Relaxed structures: HfTaNb2C4

In HfTaNb2C4, every Hf atom was replaced by Ti or W. Each began in the structure of HfTaNb2C4, and the atoms and the lattice relaxed within its symmetry.

HfTaNb2C4 (P4/mmm), relaxed in PBEsol:
{"group": "P4/mmm", "cell": {"a": 4.481, "c": 4.484}, "sites": [["C", "1a", 0, 0, 0], ["C", "1c", 0.5, 0.5, 0], ["C", "2e", 0, 0.5, 0.5], ["Hf", "1b", 0, 0, 0.5], ["Nb", "2f", 0, 0.5, 0], ["Ta", "1d", 0.5, 0.5, 0.5]]}

HfTaNb2C4 (P4/mmm), relaxed in r2SCAN:
{"group": "P4/mmm", "cell": {"a": 4.511, "c": 4.513}, "sites": [["C", "1a", 0, 0, 0], ["C", "1c", 0.5, 0.5, 0], ["C", "2e", 0, 0.5, 0.5], ["Hf", "1b", 0, 0, 0.5], ["Nb", "2f", 0, 0.5, 0], ["Ta", "1d", 0.5, 0.5, 0.5]]}

TiTaNb2C4 (P4/mmm), relaxed in PBEsol:
{"group": "P4/mmm", "cell": {"a": 4.413, "c": 4.415}, "sites": [["C", "1a", 0, 0, 0], ["C", "1c", 0.5, 0.5, 0], ["C", "2e", 0, 0.5, 0.5], ["Nb", "2f", 0, 0.5, 0], ["Ta", "1d", 0.5, 0.5, 0.5], ["Ti", "1b", 0, 0, 0.5]]}

WTaNb2C4 (P4/mmm), relaxed in r2SCAN:
{"group": "P4/mmm", "cell": {"a": 4.446, "c": 4.443}, "sites": [["C", "1a", 0, 0, 0], ["C", "1c", 0.5, 0.5, 0], ["C", "2e", 0, 0.5, 0.5], ["Nb", "2f", 0, 0.5, 0], ["Ta", "1d", 0.5, 0.5, 0.5], ["W", "1b", 0, 0, 0.5]]}

WTaNb2C4 (P4/mmm), held on the lattice of HfTaNb2C4, relaxed in PBEsol:
{"group": "P4/mmm", "cell": {"a": 4.481, "c": 4.484}, "sites": [["C", "1a", 0, 0, 0], ["C", "1c", 0.5, 0.5, 0], ["C", "2e", 0, 0.5, 0.5], ["Nb", "2f", 0, 0.5, 0], ["Ta", "1d", 0.5, 0.5, 0.5], ["W", "1b", 0, 0, 0.5]]}

WTaNb2C4 (P4/mmm), held on the lattice of HfTaNb2C4, relaxed in r2SCAN:
{"group": "P4/mmm", "cell": {"a": 4.51, "c": 4.513}, "sites": [["C", "1a", 0, 0, 0], ["C", "1c", 0.5, 0.5, 0], ["C", "2e", 0, 0.5, 0.5], ["Nb", "2f", 0, 0.5, 0], ["Ta", "1d", 0.5, 0.5, 0.5], ["W", "1b", 0, 0, 0.5]]}
